Relaxed structures from a DFT study of interstitial Pt in In2O3 (Ia-3)

They can include metastable forms and reference structures, such as a clean host or a free molecule. Learned potentials proposed many of the starting structures, and made any amorphous part.

A periodic cell (In32O48Pt, charge +4), relaxed in r2SCAN:
81
Lattice="0 0 -10.1568 0 10.1568 0 10.1568 0 0" pbc="T T T"
O 1.367 6.381 -9.256
O 6.502 3.724 -9.203
O 8.689 8.777 -9.211
O 3.48 1.369 -9.041
O 9.105 1.389 -8.876
O 6.374 0.9 -8.783
O 1.106 3.486 -8.787
O 8.818 5.973 -8.77
O 6.024 6.466 -8.834
O 4.081 8.689 -8.838
O 1.274 9.114 -8.764
O 3.66 3.921 -8.602
In 10.067 7.582 -7.986
In 5.327 2.481 -7.922
In 2.231 5.334 -7.677
In 7.924 10.09 -7.654
Pt 2.515 2.52 -7.637
In 7.262 5.108 -7.617
In 2.803 9.866 -7.593
In 9.855 2.561 -7.348
In 5.122 7.618 -7.286
O 1.363 1.12 -6.662
O 3.917 1.558 -6.488
O 8.81 4.142 -6.486
O 3.758 6.087 -6.505
O 6.368 9.226 -6.499
O 6.081 3.652 -6.394
O 0.951 6.51 -6.433
O 9.162 8.73 -6.438
O 1.552 3.672 -6.235
O 8.681 1.315 -6.068
O 6.5 6.423 -6.06
O 3.663 8.818 -6.014
In 5.093 5.099 -5.058
In 10.103 5.14 -5.093
In 7.583 7.96 -5.073
In 10.053 10.133 -5.067
In 7.611 2.87 -5.03
In 2.534 7.269 -5.047
In 5.06 10.103 -5.012
In 2.475 2.232 -4.826
O 1.379 8.824 -4.183
O 6.461 1.321 -4.126
O 3.646 3.761 -4.071
O 8.699 6.422 -4.132
O 0.894 1.372 -3.774
O 9.222 3.656 -3.783
O 6.418 4.097 -3.652
O 1.318 6.029 -3.69
O 4.091 6.504 -3.733
O 6.021 8.7 -3.732
O 8.772 9.173 -3.66
O 3.719 0.954 -3.648
In 5.104 2.54 -2.889
In 10.112 7.609 -2.918
In 7.958 5.081 -2.569
In 2.163 10.072 -2.575
In 2.866 5.125 -2.54
In 7.232 10.115 -2.544
In 10.084 2.502 -2.225
In 5.076 7.588 -2.194
O 8.77 0.945 -1.462
O 1.312 4.087 -1.467
O 6.42 6.026 -1.456
O 9.171 6.493 -1.379
O 0.94 8.694 -1.379
O 3.712 9.169 -1.425
O 5.966 1.384 -1.333
O 4.138 3.67 -1.34
O 1.385 1.28 -1.044
O 8.726 3.717 -0.987
O 6.489 8.776 -0.981
O 3.652 6.373 -0.93
In 2.558 2.808 -0.292
In 7.575 2.169 -0.084
In 5.139 5.065 -0.053
In 10.128 5.087 -0.094
In 2.497 7.93 -0.066
In 10.096 10.102 -0.055
In 7.607 7.238 -0.041
In 5.083 10.06 -0.023

A periodic cell (In32O48Pt, charge +2), relaxed in r2SCAN:
81
Lattice="0 0 -10.1568 0 10.1568 0 10.1568 0 0" pbc="T T T"
In 5.067 10.136 -10.155
In 2.49 2.826 -10.139
In 7.744 2.09 -9.914
In 4.866 5.288 -9.825
O 3.668 1.33 -9.199
O 1.42 6.394 -9.236
O 8.732 8.789 -9.212
O 0.894 3.643 -8.862
O 6.59 3.7 -8.946
O 9.289 1.321 -8.754
O 8.82 6.03 -8.763
O 6.095 6.574 -8.789
O 4.106 8.71 -8.834
O 6.429 0.883 -8.727
O 3.667 4.039 -8.703
O 1.345 9.159 -8.737
In 0.003 7.598 -7.976
In 5.098 2.493 -7.923
In 2.133 5.077 -7.636
In 2.876 10.137 -7.628
In 7.99 10.094 -7.592
In 7.321 5.104 -7.54
In 0.018 2.521 -7.258
In 5.084 7.666 -7.257
O 3.727 6.062 -6.587
O 1.34 0.943 -6.519
O 8.857 4.1 -6.498
O 6.426 9.199 -6.489
O 4.105 1.392 -6.421
O 6.01 3.631 -6.398
O 0.972 6.495 -6.44
O 9.202 8.707 -6.426
O 8.737 1.322 -6.053
O 1.442 3.72 -6.087
O 6.497 6.454 -6.06
O 3.645 8.806 -6.058
In 5.033 5.106 -5.17
In 2.504 2.161 -5.122
In 7.636 2.87 -5.137
In 0.052 5.058 -5.104
In 2.528 7.274 -5.109
In 7.621 7.985 -5.09
In 0.008 10.135 -5.095
In 5.069 10.112 -5.096
O 3.591 3.753 -4.159
O 8.809 6.471 -4.215
O 6.526 1.31 -4.127
O 1.434 8.809 -4.126
O 6.471 4.214 -3.888
O 0.961 1.405 -3.752
O 4.095 6.492 -3.756
O 3.713 0.93 -3.707
O 9.222 3.648 -3.748
O 1.344 6.038 -3.662
O 6.053 8.724 -3.728
O 8.822 9.198 -3.646
In 5.027 2.51 -3.204
In 0.023 7.628 -2.915
In 8.014 5.168 -2.766
In 2.863 5.08 -2.563
In 2.189 10.142 -2.558
In 7.292 0.006 -2.547
In 10.123 2.489 -2.229
In 5.037 7.614 -2.23
O 8.785 0.974 -1.365
O 4.159 3.647 -1.379
O 1.313 4.064 -1.431
O 6.375 5.83 -1.393
O 9.138 6.472 -1.411
O 0.973 8.707 -1.36
O 3.743 9.197 -1.436
O 6.028 1.594 -1.31
Pt 6.228 3.699 -1.252
O 1.402 1.317 -0.99
O 8.429 3.739 -1.03
O 3.641 6.419 -0.973
O 6.486 8.775 -1.01
In 10.122 5.082 -0.037
In 7.637 7.252 -0.012
In 2.521 7.974 -0.007
In 0.021 10.1 -0.014

A periodic cell (In32O48Pt, charge +2), relaxed in r2SCAN:
81
Lattice="0 0 -10.1568 0 10.1568 0 10.1568 0 0" pbc="T T T"
In 7.651 2.177 -10.14
O 3.64 1.313 -9.277
O 6.536 3.758 -9.18
O 1.439 6.423 -9.207
O 8.72 8.825 -9.192
O 6.085 6.483 -8.858
O 4.089 8.729 -8.858
O 9.169 1.399 -8.81
O 0.956 3.638 -8.828
O 3.726 4.159 -8.798
O 8.85 6.058 -8.755
O 1.333 9.2 -8.761
O 6.399 0.947 -8.726
In 5.054 2.568 -8.19
In 0.015 7.634 -7.998
In 2.827 0.051 -7.676
In 2.175 5.063 -7.652
In 7.342 5.081 -7.679
In 7.921 10.135 -7.598
In 5.027 7.5 -7.391
In 10.132 2.519 -7.306
O 3.734 1.878 -6.655
O 1.294 0.955 -6.492
O 8.787 4.112 -6.513
O 3.736 5.971 -6.5
O 0.954 6.503 -6.457
O 6.398 8.987 -6.528
O 6.045 3.291 -6.359
O 9.184 8.712 -6.446
O 3.53 8.737 -6.2
O 1.336 3.782 -6.078
O 6.494 6.269 -6.096
O 8.737 1.315 -6.039
Pt 5.165 1.799 -5.291
In 10.15 5.12 -5.103
In 2.478 7.213 -5.111
In 7.696 7.846 -5.149
In 0.004 10.115 -5.095
In 2.344 2.309 -5.038
In 7.821 2.909 -5
In 5.062 5.063 -5.047
In 4.988 9.463 -4.978
O 8.752 6.395 -4.109
O 1.466 8.813 -4.127
O 3.601 3.752 -4.025
O 3.893 0.879 -3.886
O 6.678 1.45 -3.932
O 4.111 6.57 -3.775
O 0.997 1.391 -3.7
O 9.296 3.692 -3.699
O 6.465 4.155 -3.681
O 1.331 6.055 -3.659
O 6.212 8.552 -3.668
O 8.842 9.165 -3.679
In 0.013 7.625 -2.881
In 5.173 2.656 -2.724
In 2.85 5.124 -2.517
In 8.002 5.09 -2.518
In 2.186 10.132 -2.548
In 7.335 10.102 -2.498
In 0.018 2.535 -2.155
In 5.099 7.561 -2.146
O 3.763 9.208 -1.518
O 8.836 0.965 -1.424
O 1.345 4.115 -1.422
O 6.441 6.02 -1.421
O 6.07 1.406 -1.302
O 4.107 3.69 -1.306
O 9.209 6.511 -1.349
O 0.973 8.735 -1.349
O 1.443 1.328 -0.982
O 8.734 3.73 -0.959
O 3.651 6.438 -0.979
O 6.505 8.797 -0.963
In 2.51 2.89 -0.014
In 0.015 5.085 -0.011
In 5.084 5.111 -0.013
In 7.655 7.279 -0.017
In 2.522 7.973 -0.026
In 5.087 10.119 -0.015
In 10.151 10.151 -0.003

A periodic cell (In64O96Pt, charge +2), relaxed in r2SCAN:
161
Lattice="-10.1568 -10.1568 0 -10.1568 0 -10.1568 0 -10.1568 -10.1568" pbc="T T T"
In -15.242 -15.249 -20.291
O -11.602 -11.505 -19.333
O -14.257 -13.841 -19.001
O -16.584 -16.231 -18.871
In -13.043 -15.271 -17.777
In -12.388 -10.165 -17.756
In -15.273 -12.778 -17.534
In -10.141 -7.658 -17.447
O -16.587 -14.286 -16.668
O -13.916 -11.266 -16.67
O -8.809 -9.21 -16.661
O -16.208 -18.934 -16.57
O -14.278 -16.695 -16.568
O -11.122 -11.578 -16.593
O -18.905 -16.596 -16.209
O -13.819 -13.933 -16.22
O -11.562 -8.838 -16.198
In -17.836 -13.102 -15.258
In -12.608 -12.436 -15.288
In -12.71 -17.463 -15.232
In -15.23 -15.25 -15.24
In -10.187 -15.233 -15.242
In -10.137 -10.177 -15.234
In -7.615 -7.975 -15.238
In -15.338 -10.852 -15.12
O -13.819 -19.008 -14.266
O -16.664 -16.568 -14.275
O -11.575 -13.93 -14.253
O -8.722 -11.512 -14.268
O -13.628 -8.7 -14.076
O -11.114 -16.703 -13.892
O -16.202 -13.748 -13.929
O -9.193 -8.735 -13.896
O -13.896 -16.22 -13.81
O -18.978 -14.27 -13.806
O -8.832 -14.278 -13.809
O -14.115 -11.754 -13.798
O -11.483 -11.145 -13.819
O -6.417 -9.198 -13.818
O -11.044 -6.449 -13.85
In -15.234 -17.792 -13.048
In -10.148 -12.706 -13.032
In -12.348 -15.274 -12.694
In -17.432 -15.244 -12.713
In -7.957 -10.165 -12.705
In -2.877 -10.178 -12.71
In -12.331 -5.058 -12.673
In -12.992 -10.215 -12.634
In -5.072 -12.724 -12.362
In -10.162 -17.792 -12.325
In -15.234 -12.756 -12.288
In -10.142 -7.632 -12.332
O -11.485 -19.375 -11.586
O -8.818 -16.235 -11.564
O -13.88 -14.293 -11.572
O -6.417 -11.156 -11.613
O -16.562 -11.108 -11.635
O -11.496 -9.193 -11.568
O -8.819 -6.04 -11.589
O -11.125 -13.831 -11.507
O -19.344 -11.604 -11.497
O -9.189 -11.585 -11.5
O -4.098 -8.737 -11.495
O -6.034 -6.502 -11.514
O -11.118 -3.656 -11.49
O -14.267 -8.769 -11.449
O -11.585 -16.596 -11.113
O -16.679 -13.9 -11.141
O -6.498 -13.905 -11.113
O -13.827 -11.521 -11.095
O -3.645 -11.521 -11.148
O -8.735 -8.827 -11.132
O -11.59 -6.436 -11.122
In -15.232 -15.224 -10.181
In -10.146 -15.243 -10.167
In -12.674 -13.054 -10.161
In -17.793 -12.369 -10.159
In -7.623 -12.357 -10.173
In -10.161 -10.167 -10.163
In -5.076 -10.195 -10.203
In -2.521 -7.995 -10.165
In -7.638 -7.265 -10.197
In -12.691 -2.893 -10.16
In -7.632 -17.466 -10.125
In -15.24 -10.183 -10.122
In -12.69 -7.975 -10.124
In -10.166 -5.096 -10.148
In -10.165 -0.025 -10.148
O -6.519 -8.845 -9.276
O -8.721 -13.903 -9.194
O -11.581 -11.512 -9.195
O -16.666 -8.847 -9.176
O -13.824 -6.445 -9.18
O -3.616 -6.402 -9.171
O -8.738 -3.757 -9.192
O -9.203 -16.678 -8.819
O -14.251 -13.829 -8.82
O -16.219 -11.631 -8.836
O -6.062 -11.567 -8.836
O -11.138 -8.763 -8.812
O -0.986 -8.759 -8.811
O -9.188 -6.532 -8.819
O -6.431 -6.01 -8.805
O -11.471 -14.272 -8.746
O -8.829 -11.13 -8.749
O -13.9 -9.217 -8.704
O -3.76 -9.217 -8.745
O -11.504 -4.126 -8.729
O -8.821 -0.986 -8.738
In -5.102 -7.599 -8.188
In -10.149 -12.699 -7.978
In -10.162 -2.553 -7.973
In -15.243 -7.647 -7.943
In -7.342 -10.102 -7.679
In -2.825 -5.072 -7.655
In -7.973 -15.262 -7.631
In -17.434 -10.193 -7.611
In -12.366 -10.199 -7.609
In -7.977 -5.098 -7.63
In -10.203 -7.631 -7.29
In -5.097 -2.597 -7.285
O -6.413 -8.287 -6.64
O -13.903 -11.216 -6.509
O -8.874 -9.208 -6.487
O -11.524 -6.074 -6.497
O -1.348 -6.054 -6.511
O -6.415 -4.188 -6.489
O -9.205 -13.836 -6.442
O -11.137 -11.63 -6.421
O -4.108 -6.877 -6.355
O -9.19 -3.654 -6.427
O -6.649 -11.552 -6.185
O -8.81 -6.389 -6.062
O -3.661 -3.877 -6.065
O -6.501 -1.397 -6.065
O -11.603 -8.853 -6.041
Pt -4.991 -8.36 -5.271
In -10.137 -15.227 -5.089
In -12.707 -12.407 -5.089
In -10.178 -10.2 -5.088
In -7.628 -2.909 -5.078
In -5.082 -0.044 -5.081
In -7.811 -7.873 -5.028
In -2.333 -7.251 -5.003
In -5.11 -5.105 -5.035
O -8.707 -11.509 -4.114
O -1.42 -3.752 -4.119
O -6.565 -6.442 -4.008
O -6.266 -9.296 -3.878
O -4.098 -1.468 -3.752
O -11.491 -11.153 -3.66
O -9.16 -8.787 -3.692
O -3.705 -6.01 -3.675
O -6.061 -3.675 -3.732
In -10.163 -12.705 -2.878
In -4.984 -7.506 -2.71
In -7.976 -10.203 -2.531
In -7.313 -5.056 -2.498
O -3.742 -4.137 -1.42
O -6.069 -6.5 -1.284
O -8.716 -8.848 -0.973

A periodic cell (In32O48Pt, charge +2), relaxed in r2SCAN:
81
Lattice="0 0 -10.1568 0 10.1568 0 10.1568 0 0" pbc="T T T"
In 5.081 0.01 -10.153
O 8.943 8.915 -9.38
O 3.665 1.359 -9.185
O 6.506 3.768 -9.162
O 1.45 6.425 -9.225
O 9.228 1.516 -8.876
O 0.965 3.683 -8.823
O 4.135 8.711 -8.795
O 1.444 9.273 -8.807
O 6.425 1.006 -8.749
O 3.765 4.152 -8.723
O 6.151 6.579 -8.681
O 8.761 6.202 -8.64
In 5.053 2.537 -7.957
In 0.231 7.725 -8.037
In 8.021 0.146 -7.736
In 2.915 0.021 -7.614
In 2.162 5.055 -7.62
Pt 7.617 7.616 -7.616
In 7.213 4.93 -7.497
In 0.024 2.54 -7.277
In 4.847 7.508 -7.198
O 9.083 8.654 -6.554
O 6.474 9.03 -6.593
O 1.312 0.924 -6.511
O 8.809 4.071 -6.484
O 4.112 1.393 -6.411
O 6.006 3.56 -6.357
O 3.633 5.96 -6.427
O 0.943 6.522 -6.439
O 8.728 1.309 -6.071
O 1.413 3.717 -6.049
O 3.628 8.807 -6.009
O 6.291 6.317 -5.854
In 10.117 0.013 -5.058
In 2.511 2.167 -5.075
In 10.154 5.066 -5.082
In 5.045 10.143 -5.06
In 7.613 2.841 -5.033
In 4.978 4.968 -4.986
In 2.497 7.247 -5.034
In 7.502 7.838 -4.887
O 1.373 8.814 -4.161
O 6.483 1.296 -4.135
O 8.727 6.376 -4.073
O 3.581 3.689 -4.045
O 0.949 1.411 -3.751
O 3.724 0.95 -3.666
O 9.18 3.642 -3.743
O 4.066 6.497 -3.686
O 5.995 8.754 -3.724
O 8.781 9.15 -3.689
O 6.399 4.046 -3.594
O 1.319 6.023 -3.649
In 5.041 2.499 -2.858
In 0.021 7.608 -2.895
In 7.284 0.043 -2.551
In 2.205 10.144 -2.579
In 7.95 5.033 -2.526
In 2.873 5.089 -2.499
In 0.037 2.577 -2.219
In 5.056 7.624 -2.182
O 8.836 1.03 -1.483
O 1.353 4.126 -1.411
O 6.453 6.083 -1.389
O 9.239 6.478 -1.353
O 1.011 8.736 -1.391
O 3.758 9.209 -1.428
O 6.054 1.435 -1.334
O 4.129 3.665 -1.326
O 1.496 1.387 -1.032
O 6.507 8.857 -1.005
O 8.751 3.78 -0.941
O 3.705 6.418 -0.916
In 7.731 7.395 -0.19
In 0.099 0.108 -0.091
In 7.621 2.236 -0.044
In 2.567 2.909 -0.002
In 0.032 5.09 -0.017
In 5.118 5.063 -0.019
In 2.581 7.986 -0.043

A periodic cell (In32O48Pt, charge +3, atomic moments summing to 0.9 μB), relaxed in r2SCAN:
81
Lattice="0 0 -10.1568 0 10.1568 0 10.1568 0 0" pbc="T T T"
O 3.659 1.372 -9.19
O 6.492 3.77 -9.209
O 1.457 6.431 -9.202
O 8.798 8.855 -9.204
O 9.21 1.498 -8.841
O 0.977 3.691 -8.819
O 4.102 8.742 -8.829
O 1.391 9.266 -8.783
O 6.409 1.023 -8.745
O 3.771 4.17 -8.739
O 6.188 6.617 -8.724
O 8.77 6.214 -8.616
In 5.04 2.559 -7.963
In 0.258 7.701 -7.965
In 2.898 0.049 -7.626
In 7.971 0.229 -7.638
In 7.283 4.876 -7.594
In 2.196 5.055 -7.608
Pt 7.626 7.631 -7.615
In 0.054 2.547 -7.27
In 4.833 7.562 -7.268
O 6.476 9.045 -6.612
O 1.323 0.936 -6.494
O 8.843 4.081 -6.486
O 9.062 8.649 -6.506
O 4.118 1.415 -6.415
O 6.042 3.607 -6.391
O 3.703 5.996 -6.449
O 0.992 6.52 -6.404
O 8.76 1.335 -6.024
O 1.438 3.733 -6.043
O 6.458 6.403 -6.029
O 3.634 8.831 -6.031
In 5.026 0.012 -5.05
In 2.531 2.191 -5.062
In 0.026 5.068 -5.058
In 10.153 0.038 -5.024
In 7.636 2.874 -5.031
In 5.046 5.018 -5.044
In 2.538 7.273 -5.022
In 7.551 7.897 -4.844
O 6.492 1.322 -4.149
O 3.637 3.725 -4.094
O 8.747 6.395 -4.064
O 1.401 8.83 -4.127
O 0.967 1.439 -3.729
O 9.198 3.651 -3.725
O 4.134 6.503 -3.731
O 6.002 8.777 -3.737
O 8.811 9.183 -3.655
O 3.726 0.975 -3.65
O 6.422 4.099 -3.638
O 1.354 6.048 -3.641
In 5.061 2.532 -2.884
In 0.044 7.617 -2.881
In 7.281 0.066 -2.551
In 2.195 0.024 -2.542
In 7.972 5.037 -2.523
In 2.901 5.08 -2.534
In 0.035 2.571 -2.191
In 5.051 7.643 -2.193
O 8.83 1.004 -1.437
O 1.369 4.129 -1.427
O 6.44 6.076 -1.42
O 3.742 9.213 -1.436
O 6.055 1.451 -1.349
O 4.128 3.664 -1.347
O 9.248 6.484 -1.338
O 0.963 8.757 -1.346
O 1.458 1.378 -0.981
O 6.506 8.866 -1.01
O 8.761 3.782 -0.926
O 3.692 6.432 -0.949
In 7.699 7.362 -0.229
In 5.098 5.066 -0.052
In 2.557 7.99 -0.051
In 5.069 0.036 -0.017
In 0.05 0.085 -0.032
In 7.618 2.23 -0.044
In 2.564 2.913 -0.014
In 0.07 5.093 -0.027

A periodic cell (In32O48Pt, charge +3, atomic moments summing to 0.9 μB), relaxed in r2SCAN:
81
Lattice="0 0 -10.1568 0 10.1568 0 10.1568 0 0" pbc="T T T"
In 7.69 2.234 -10.141
In 2.383 3.074 -10.004
In 5.48 9.869 -9.827
O 3.777 1.374 -9.341
O 6.502 3.752 -9.227
O 1.448 6.462 -9.229
O 8.744 8.841 -9.237
O 9.273 1.437 -8.853
O 6.048 6.524 -8.856
O 0.885 3.767 -8.77
O 4.114 8.715 -8.806
O 1.38 9.233 -8.798
O 3.728 4.151 -8.726
O 8.836 6.078 -8.741
O 6.522 1.038 -8.608
In 5.107 2.592 -7.974
In 0.024 7.648 -8
In 2.887 0.014 -7.653
In 7.291 5.107 -7.662
In 8.063 0 -7.615
In 2.18 5.157 -7.616
In 10.151 2.574 -7.28
In 5.099 7.599 -7.274
O 1.338 0.987 -6.56
O 8.841 4.156 -6.552
O 6.445 9.193 -6.559
O 4.101 1.433 -6.468
O 3.744 6.077 -6.529
O 6.061 3.697 -6.44
O 0.97 6.542 -6.444
O 9.215 8.734 -6.444
O 8.75 1.361 -6.061
O 1.434 3.778 -6.062
O 6.542 6.451 -6.087
O 3.657 8.836 -6.069
In 2.492 2.216 -5.167
In 7.701 2.95 -5.172
In 5.107 5.179 -5.155
In 5.11 10.129 -5.171
In 10.148 0.009 -5.132
In 10.156 5.124 -5.112
In 2.543 7.271 -5.12
In 7.641 7.979 -5.107
O 3.627 3.795 -4.153
O 1.379 8.78 -4.207
O 6.551 1.387 -4.127
O 8.703 6.415 -4.128
O 0.995 1.414 -3.78
O 9.201 3.677 -3.77
O 6.429 4.136 -3.75
O 4.118 6.519 -3.763
O 6.062 8.804 -3.757
O 3.782 1.048 -3.658
O 1.351 6.056 -3.678
O 8.828 9.209 -3.679
Pt 5.136 2.634 -3.539
In 10.126 7.59 -2.926
In 2.057 10.026 -2.691
In 2.871 5.134 -2.527
In 7.978 5.063 -2.543
In 7.337 10.139 -2.512
In 0.044 2.585 -2.245
In 5.125 7.621 -2.246
O 8.909 1.004 -1.456
O 6.419 6.006 -1.473
O 3.789 9.378 -1.457
In 4.069 1.445 -1.395
O 4.043 3.607 -1.358
O 1.33 4.157 -1.418
O 9.191 6.511 -1.377
O 0.98 8.725 -1.388
O 6.135 1.228 -1.182
O 1.679 1.385 -1.059
O 8.766 3.746 -0.989
O 3.69 6.486 -1.01
O 6.577 8.714 -1.012
In 0.039 0.014 -0.039
In 5.092 5.088 -0.037
In 10.138 5.146 -0.026
In 7.667 7.216 -0.017
In 2.559 7.996 -0.036

A periodic cell (In32O48Pt, charge +4), relaxed in HSE06:
81
Lattice="0 0 -10.1568 0 10.1568 0 10.1568 0 0" pbc="T T T"
O 3.291 1.299 -9.172
O 6.479 3.734 -9.174
O 1.412 6.404 -9.161
O 8.697 8.73 -9.16
Pt 1.218 1.217 -8.945
O 0.99 3.288 -8.862
O 1.359 9.347 -8.857
O 6.406 1.002 -8.752
O 9.348 1.304 -8.804
O 3.731 4.094 -8.757
O 8.833 5.972 -8.75
O 6.062 6.494 -8.812
O 4.121 8.722 -8.799
In 5.084 2.579 -7.911
In 10.097 7.533 -7.924
In 2.252 5.084 -7.584
In 7.247 5.089 -7.611
In 7.947 10.134 -7.599
In 3.064 9.989 -7.464
In 5.133 7.58 -7.253
In 9.99 2.697 -7.099
O 1.3 0.99 -6.874
O 3.761 6.043 -6.502
O 6.426 9.197 -6.502
O 4.094 1.406 -6.431
O 6.044 3.661 -6.403
O 8.755 4.199 -6.425
O 0.989 6.479 -6.429
O 9.196 8.746 -6.434
O 1.407 3.731 -6.069
O 8.723 1.363 -6.042
O 6.517 6.423 -6.046
O 3.739 8.754 -5.962
In 2.579 2.251 -5.078
In 5.102 5.101 -5.061
In 2.553 7.246 -5.073
In 7.611 7.957 -5.071
In 10.106 10.148 -5.067
In 5.121 0.001 -5.05
In 7.581 2.91 -5.03
In 0.002 5.113 -5.042
O 1.413 8.832 -4.19
O 6.495 1.35 -4.101
O 3.661 3.76 -4.119
O 8.726 6.425 -4.112
O 1.002 1.411 -3.757
O 3.734 0.988 -3.683
O 9.198 3.661 -3.738
O 1.351 6.061 -3.668
O 4.118 6.516 -3.739
O 6.052 8.726 -3.737
O 6.424 4.117 -3.646
O 8.813 9.196 -3.637
In 10.147 7.587 -2.958
In 5.09 2.552 -2.916
In 2.91 5.132 -2.582
In 7.958 5.092 -2.552
In 2.239 10.096 -2.629
In 7.205 10.146 -2.576
In 10.135 2.563 -2.216
In 5.092 7.611 -2.205
O 8.732 1.003 -1.466
O 4.2 3.738 -1.408
O 1.364 4.12 -1.44
O 6.426 6.051 -1.436
O 9.197 6.526 -1.35
O 1.003 8.696 -1.432
O 3.729 9.195 -1.416
O 5.974 1.412 -1.331
O 8.746 3.728 -0.967
O 3.661 6.425 -0.965
O 6.527 8.812 -0.966
O 1.307 1.358 -0.815
In 9.801 9.8 -0.362
In 2.698 3.063 -0.173
In 7.534 2.239 -0.066
In 10.148 5.095 -0.057
In 5.113 5.12 -0.004
In 7.587 7.205 -0.016
In 2.564 7.946 -0.028
In 5.096 10.105 -0.015

A periodic cell (In32O48Pt, charge +3, net moment 1 μB), relaxed in HSE06:
81
Lattice="0 0 -10.1568 0 10.1568 0 10.1568 0 0" pbc="T T T"
In 5.111 5.129 -10.156
O 3.669 1.355 -9.223
O 6.483 3.753 -9.181
O 1.415 6.412 -9.157
O 8.716 8.749 -9.158
Pt 1.206 1.208 -8.891
O 9.11 1.428 -8.776
O 0.989 3.33 -8.84
O 3.726 4.136 -8.754
O 6.071 6.51 -8.81
O 4.129 8.705 -8.806
O 1.375 9.325 -8.813
O 6.412 0.984 -8.735
O 8.839 5.986 -8.74
In 5.091 2.561 -7.949
In 10.117 7.561 -7.925
In 7.932 0.005 -7.589
In 2.235 5.076 -7.583
In 7.244 5.093 -7.613
In 3.111 10.05 -7.521
In 5.123 7.586 -7.251
In 9.959 2.694 -7.117
O 1.298 0.983 -6.795
O 3.75 6.048 -6.494
O 6.42 9.196 -6.489
O 4.096 1.423 -6.408
O 6.037 3.659 -6.414
O 8.747 4.21 -6.414
O 0.986 6.488 -6.42
O 9.192 8.755 -6.434
O 1.388 3.731 -6.06
O 8.729 1.369 -5.996
O 6.511 6.426 -6.041
O 3.721 8.778 -5.986
In 2.565 2.242 -5.082
In 5.093 5.095 -5.067
In 2.554 7.259 -5.072
In 7.615 7.963 -5.071
In 10.131 10.154 -5.075
In 5.107 0.003 -5.043
In 7.578 2.916 -5.027
In 0.004 5.115 -5.036
O 1.42 8.831 -4.164
O 6.49 1.354 -4.109
O 3.657 3.755 -4.117
O 8.729 6.431 -4.102
O 3.735 0.991 -3.664
O 1.011 1.413 -3.737
O 9.203 3.666 -3.727
O 1.354 6.062 -3.656
O 4.12 6.518 -3.736
O 6.056 8.734 -3.733
O 6.425 4.126 -3.646
O 8.821 9.196 -3.645
In 5.096 2.553 -2.907
In 10.151 7.595 -2.939
In 7.23 0.004 -2.577
In 2.912 5.123 -2.569
In 2.238 10.108 -2.598
In 7.966 5.09 -2.539
In 0.001 2.568 -2.202
In 5.097 7.62 -2.2
O 8.775 1.008 -1.485
O 6.038 1.43 -1.35
O 4.201 3.737 -1.401
O 1.388 4.099 -1.415
O 6.433 6.061 -1.431
O 1 8.703 -1.406
O 3.739 9.192 -1.417
O 9.21 6.517 -1.34
O 8.758 3.737 -0.966
O 3.664 6.43 -0.967
O 6.541 8.822 -0.969
O 1.353 1.34 -0.794
In 9.832 9.856 -0.319
In 2.728 3.006 -0.131
In 7.568 2.237 -0.025
In 0.008 5.078 -0.033
In 7.605 7.22 -0.011
In 2.571 7.952 -0.016
In 5.116 10.142 -0.017

A periodic cell (In32O48Pt, charge +2), relaxed in HSE06:
81
Lattice="0 0 -10.1568 0 10.1568 0 10.1568 0 0" pbc="T T T"
In 7.649 2.177 -10.14
O 3.642 1.316 -9.26
O 6.53 3.752 -9.165
O 1.432 6.423 -9.202
O 8.724 8.821 -9.187
O 6.083 6.481 -8.86
O 4.085 8.726 -8.864
O 9.164 1.399 -8.812
O 0.962 3.641 -8.824
O 3.726 4.147 -8.8
O 8.842 6.059 -8.762
O 1.33 9.194 -8.764
O 6.4 0.94 -8.73
In 5.056 2.561 -8.173
In 0.01 7.629 -7.996
In 2.821 0.047 -7.678
In 2.179 5.061 -7.652
In 7.342 5.077 -7.679
In 7.919 10.136 -7.599
In 5.029 7.502 -7.397
In 10.134 2.515 -7.309
O 3.762 1.853 -6.626
O 1.295 0.955 -6.497
O 8.79 4.108 -6.512
O 3.738 5.982 -6.505
O 0.957 6.499 -6.455
O 6.395 8.976 -6.523
O 9.176 8.713 -6.447
O 6.04 3.263 -6.34
O 3.531 8.737 -6.204
O 1.337 3.775 -6.078
O 6.499 6.257 -6.101
O 8.745 1.314 -6.043
Pt 5.169 1.798 -5.269
In 10.155 5.114 -5.1
In 2.473 7.215 -5.111
In 7.696 7.845 -5.15
In 0.005 10.117 -5.098
In 2.357 2.302 -5.045
In 7.82 2.913 -5.01
In 5.062 5.076 -5.043
In 4.983 9.464 -4.989
O 8.757 6.395 -4.113
O 1.455 8.813 -4.122
O 3.603 3.757 -4.026
O 3.918 0.864 -3.916
O 6.677 1.481 -3.929
O 4.108 6.574 -3.78
O 1.019 1.395 -3.698
O 9.285 3.688 -3.7
O 6.462 4.173 -3.676
O 1.332 6.061 -3.66
O 6.206 8.564 -3.675
O 8.841 9.167 -3.678
In 0.009 7.626 -2.882
In 5.193 2.677 -2.722
In 2.851 5.118 -2.524
In 7.999 5.094 -2.517
In 2.182 10.125 -2.546
In 7.331 10.118 -2.507
In 0.019 2.535 -2.156
In 5.094 7.566 -2.149
O 3.756 9.209 -1.512
O 8.834 0.966 -1.421
O 1.348 4.112 -1.416
O 6.436 6.029 -1.414
O 9.201 6.506 -1.353
O 6.068 1.419 -1.298
O 4.109 3.691 -1.306
O 0.975 8.734 -1.349
O 1.434 1.329 -0.983
O 8.736 3.729 -0.962
O 3.651 6.437 -0.989
O 6.503 8.805 -0.977
In 2.511 2.887 -0.014
In 0.013 5.083 -0.01
In 5.08 5.109 -0.01
In 7.651 7.285 -0.019
In 2.521 7.968 -0.025
In 5.081 10.125 -0.021
In 10.148 10.149 -0.003
